Relaxed structures: TiWCo4

In TiWCo4, every Co atom was replaced by Ni, Cu or Rh. Each began in the structure of TiWCo4, and the atoms and the lattice relaxed within its symmetry.

TiWRh4 (F-43m), held on the lattice of TiWCo4, relaxed in PBE (VASP):
{"group": "F-43m", "cell": {"a": 6.62}, "sites": [["Rh", "16e", 0.1251, 0.1251, 0.3749], ["Ti", "4a", 0, 0, 0], ["W", "4d", 0.25, 0.25, 0.75]]}
